Relaxed structures: Si3Ge3N8

One point defect at a time was put into Si3Ge3N8: N vacancy (site 5 of 8); Si vacancy (site 1 of 3). The perfect cell has 28 atoms. Its lattice was held, and the atoms relaxed.

A neutral N vacancy (site 5 of 8) in Si3Ge3N8 (Pm), 28-atom cell, spin-polarized, relaxed in PBEsol (Quantum ESPRESSO):
27
Lattice="0 0 5.9903 3.9172 6.7643 0 -3.9484 6.7823 0" pbc="T T T"
N -1.085 2.251 0.749
N -1.411 6.499 0.749
Si 1.406 7.99 0.749
Ge -1.705 8.32 0.749
N -0.008 9.019 0.749
Ge 0.158 10.862 0.749
Si -0.289 2.752 2.246
Ge 1.66 5.171 2.159
N 1.442 7.043 2.229
N -2.629 8.842 2.241
N 1.107 11.364 2.239
N -0.067 4.476 2.257
Si -1.391 5.591 2.251
N -1.079 2.24 3.744
N 2.497 4.7 3.744
N -1.411 6.518 3.744
Si 1.433 7.943 3.744
Ge -1.685 8.357 3.744
N 0.042 8.985 3.744
Ge 0.247 10.806 3.744
Si -0.289 2.752 5.241
N -0.067 4.476 5.231
Si -1.391 5.591 5.237
N -2.629 8.842 5.247
N 1.107 11.364 5.248
Ge 1.66 5.171 5.329
N 1.442 7.043 5.259

A neutral Si vacancy (site 1 of 3) in Si3Ge3N8 (Pm), 28-atom cell, spin-polarized, relaxed in PBEsol (Quantum ESPRESSO):
27
Lattice="0 0 5.9903 3.9172 6.7643 0 -3.9484 6.7823 0" pbc="T T T"
N -1.195 6.562 0.632
N -1.113 2.194 0.736
Si 1.348 7.968 0.75
Ge -1.691 8.308 0.736
N 0.006 9.058 0.746
N 2.485 4.746 0.768
Ge 0.274 10.882 0.791
Si -0.313 2.63 2.246
N -0.068 4.342 2.246
N -2.732 4.71 2.246
Ge 1.537 5.236 2.246
N 1.4 7.068 2.246
N -2.669 8.691 2.246
N 2.485 4.746 3.725
Si 1.348 7.968 3.743
N 0.006 9.058 3.747
Ge 0.274 10.882 3.702
N -1.113 2.194 3.757
Ge -1.691 8.308 3.756
N -1.195 6.562 3.861
Si -0.296 2.698 5.242
N -0.07 4.422 5.242
Ge 1.606 5.19 5.242
Si -1.378 5.564 5.242
N 1.374 7.042 5.242
N -2.648 8.828 5.242
N 1.071 11.436 5.242
